Relaxed structures: Co3Au3Sn2

In Co3Au3Sn2, every Co atom was replaced by Ni, Pd or Ag. Each began in the structure of Co3Au3Sn2, and the atoms and the lattice relaxed within its symmetry.

Co3Au3Sn2 (R-3m), spin-polarized, unstable to distortion according to a learned potential, relaxed in r2SCAN:
{"group": "R-3m", "cell": {"a": 4.209, "c": 26.403}, "sites": [["Au", "3a", 0, 0, 0], ["Au", "6c", 0, 0, 0.385], ["Co", "3b", 0, 0, 0.5], ["Co", "6c", 0, 0, 0.1379], ["Sn", "6c", 0, 0, 0.2344]]}

Ni3Au3Sn2 (R-3m), relaxed in r2SCAN:
{"group": "R-3m", "cell": {"a": 4.316, "c": 24.142}, "sites": [["Au", "3a", 0, 0, 0], ["Au", "6c", 0, 0, 0.3877], ["Ni", "3b", 0, 0, 0.5], ["Ni", "6c", 0, 0, 0.1095], ["Sn", "6c", 0, 0, 0.2174]]}

Pd3Au3Sn2 (R-3m), unstable to distortion according to a learned potential, relaxed in r2SCAN:
{"group": "R-3m", "cell": {"a": 4.549, "c": 23.642}, "sites": [["Au", "3a", 0, 0, 0], ["Au", "6c", 0, 0, 0.3787], ["Pd", "3b", 0, 0, 0.5], ["Pd", "6c", 0, 0, 0.119], ["Sn", "6c", 0, 0, 0.2351]]}

Ag3Au3Sn2 (R-3m), unstable to distortion according to a learned potential, relaxed in r2SCAN:
{"group": "R-3m", "cell": {"a": 4.752, "c": 23.551}, "sites": [["Ag", "3b", 0, 0, 0.5], ["Ag", "6c", 0, 0, 0.1294], ["Au", "3a", 0, 0, 0], ["Au", "6c", 0, 0, 0.3799], ["Sn", "6c", 0, 0, 0.2542]]}

Ag3Au3Sn2 (R-3m), unstable to distortion according to a learned potential, relaxed in PBEsol:
{"group": "R-3m", "cell": {"a": 4.708, "c": 23.198}, "sites": [["Ag", "3b", 0, 0, 0.5], ["Ag", "6c", 0, 0, 0.1278], ["Au", "3a", 0, 0, 0], ["Au", "6c", 0, 0, 0.3785], ["Sn", "6c", 0, 0, 0.2526]]}

Pd3Au3Sn2 (R-3m), held on the lattice of Co3Au3Sn2, relaxed in r2SCAN:
{"group": "R-3m", "cell": {"a": 4.209, "c": 26.404}, "sites": [["Au", "3a", 0, 0, 0], ["Au", "6c", 0, 0, 0.3804], ["Pd", "3b", 0, 0, 0.5], ["Pd", "6c", 0, 0, 0.126], ["Sn", "6c", 0, 0, 0.2371]]}

Pd3Au3Sn2 (R-3m), held on the lattice of Co3Au3Sn2, relaxed in PBEsol:
{"group": "R-3m", "cell": {"a": 4.075, "c": 27.44}, "sites": [["Au", "3a", 0, 0, 0], ["Au", "6c", 0, 0, 0.3794], ["Pd", "3b", 0, 0, 0.5], ["Pd", "6c", 0, 0, 0.1278], ["Sn", "6c", 0, 0, 0.239]]}
